Relaxed structures: CdHgZn2Se2Te2

The amount of Sb in CdHgZn2Se2Te2 was varied, by putting it in place of one Zn atom (site 1 of 2) in cells of 32 and 16 atoms. In each cell the atoms and the lattice relaxed.

CdHgZn2Se2Te2 (Pm), relaxed in PBEsol:
{"group": "Pm", "cell": {"a": 7.434, "b": 4.308, "c": 7.448, "beta": 109.46}, "sites": [["Cd", "1a", 0.9845, 0, 0.9949], ["Hg", "1b", 0.9964, 0.5, 0.4996], ["Se", "1a", 0.8586, 0, 0.6197], ["Se", "1b", 0.8589, 0.5, 0.1196], ["Te", "1a", 0.3849, 0, 0.1276], ["Te", "1b", 0.3931, 0.5, 0.6311], ["Zn", "1a", 0.5117, 0, 0.501], ["Zn", "1b", 0.512, 0.5, 0.0064]]}

Sb substituting for Zn (site 1 of 2) in CdHgZn2Se2Te2 (Pm), 12.5% Sb, relaxed in PBEsol:
32
Lattice="0 0 8.7081 -4.9848 -7.1279 4.3541 10.0187 -7.1242 0" pbc="T T T"
Zn 6.323 -6.991 2.144
Hg 1.306 -3.622 2.1
Se 8.653 -6.275 2.159
Zn 0.125 -10.629 4.354
Se 2.416 -9.804 4.354
Cd 2.4 -7.149 4.354
Te -2.428 -6.544 4.354
Te 5.087 -6.242 4.354
Sb -2.336 -3.401 4.354
Se 0.22 -2.552 4.354
Hg 3.609 -10.721 6.533
Se 1.153 -6.297 6.532
Se 8.653 -6.275 6.549
Te -1.057 -9.792 6.551
Zn -1.137 -7.155 6.563
Zn 6.323 -6.991 6.564
Hg 1.306 -3.622 6.608
Te 6.241 -9.646 6.758
Cd 4.927 -14.169 8.708
Zn 0.116 -10.735 8.708
Se 2.374 -9.827 8.708
Cd 2.395 -7.172 8.708
Cd 9.86 -7.233 8.708
Te -2.391 -6.218 8.708
Te 5.044 -6.137 8.708
Zn -2.342 -3.604 8.708
Se -0.092 -2.746 8.708
Te 6.241 -9.646 10.658
Hg 3.609 -10.721 10.884
Te -1.057 -9.792 10.866
Zn -1.137 -7.155 10.853
Se 1.153 -6.297 10.884

Sb substituting for Zn (site 1 of 2) in CdHgZn2Se2Te2 (Pm), 25% Sb, relaxed in PBEsol:
16
Lattice="7.6463 0.235 -4.2706 7.6463 0.235 4.2706 -5.3004 -7.1464 0" pbc="T T T"
Hg 8.056 -3.374 -2.306
Te 3.672 -2.56 -2.238
Zn 3.911 0.047 -2.195
Se 0.909 -6.225 -2.145
Cd 9.944 -6.634 0
Te -2.591 -6.14 0
Te 4.932 -5.899 0
Sb -1.943 -3.37 0
Zn 4.92 -3.217 0
Se 7.243 -2.436 0
Se 1.44 -2.162 0
Cd 7.602 0.198 0
Se 0.909 -6.225 2.145
Te 3.672 -2.56 2.238
Zn 3.911 0.047 2.195
Hg 8.056 -3.374 2.306
